Relaxed structures: SnSb

In SnSb, every Sn atom was replaced by Si, Zn, Ga or Pb. Each began in the structure of SnSb, and the atoms and the lattice relaxed within its symmetry.

SnSb (P6/mmm), unstable to distortion according to a learned potential, relaxed in r2SCAN+rVV10 (VASP):
{"group": "P6/mmm", "cell": {"a": 3.234, "c": 6.125}, "sites": [["Sb", "1b", 0, 0, 0.5], ["Sn", "1a", 0, 0, 0]]}

SiSb (P6/mmm), unstable to distortion according to a learned potential, relaxed in r2SCAN (VASP):
{"group": "P6/mmm", "cell": {"a": 3.056, "c": 5.591}, "sites": [["Sb", "1b", 0, 0, 0.5], ["Si", "1a", 0, 0, 0]]}

SiSb (P6/mmm), unstable to distortion according to a learned potential, relaxed in PBEsol (VASP):
{"group": "P6/mmm", "cell": {"a": 3.027, "c": 5.564}, "sites": [["Sb", "1b", 0, 0, 0.5], ["Si", "1a", 0, 0, 0]]}

ZnSb (P6/mmm), unstable to distortion according to a learned potential, relaxed in r2SCAN (VASP):
{"group": "P6/mmm", "cell": {"a": 3.124, "c": 5.559}, "sites": [["Sb", "1b", 0, 0, 0.5], ["Zn", "1a", 0, 0, 0]]}

ZnSb (P6/mmm), unstable to distortion according to a learned potential, relaxed in PBEsol (VASP):
{"group": "P6/mmm", "cell": {"a": 3.091, "c": 5.517}, "sites": [["Sb", "1b", 0, 0, 0.5], ["Zn", "1a", 0, 0, 0]]}

GaSb (P6/mmm), unstable to distortion according to a learned potential, relaxed in r2SCAN (VASP):
{"group": "P6/mmm", "cell": {"a": 3.102, "c": 5.774}, "sites": [["Ga", "1a", 0, 0, 0], ["Sb", "1b", 0, 0, 0.5]]}

GaSb (P6/mmm), unstable to distortion according to a learned potential, relaxed in PBEsol (VASP):
{"group": "P6/mmm", "cell": {"a": 3.081, "c": 5.722}, "sites": [["Ga", "1a", 0, 0, 0], ["Sb", "1b", 0, 0, 0.5]]}

PbSb (P6/mmm), unstable to distortion according to a learned potential, relaxed in r2SCAN (VASP):
{"group": "P6/mmm", "cell": {"a": 3.314, "c": 6.413}, "sites": [["Pb", "1a", 0, 0, 0], ["Sb", "1b", 0, 0, 0.5]]}

PbSb (P6/mmm), unstable to distortion according to a learned potential, relaxed in PBEsol (VASP):
{"group": "P6/mmm", "cell": {"a": 3.279, "c": 6.333}, "sites": [["Pb", "1a", 0, 0, 0], ["Sb", "1b", 0, 0, 0.5]]}

PbSb (P6/mmm), unstable to distortion according to a learned potential, relaxed in r2SCAN+rVV10 (VASP):
{"group": "P6/mmm", "cell": {"a": 3.297, "c": 6.376}, "sites": [["Pb", "1a", 0, 0, 0], ["Sb", "1b", 0, 0, 0.5]]}

PbSb (P6/mmm), held on the lattice of SnSb, relaxed in r2SCAN (VASP):
{"group": "P6/mmm", "cell": {"a": 3.249, "c": 6.161}, "sites": [["Pb", "1a", 0, 0, 0], ["Sb", "1b", 0, 0, 0.5]]}

PbSb (P6/mmm), held on the lattice of SnSb, relaxed in PBEsol (VASP):
{"group": "P6/mmm", "cell": {"a": 3.218, "c": 6.108}, "sites": [["Pb", "1a", 0, 0, 0], ["Sb", "1b", 0, 0, 0.5]]}
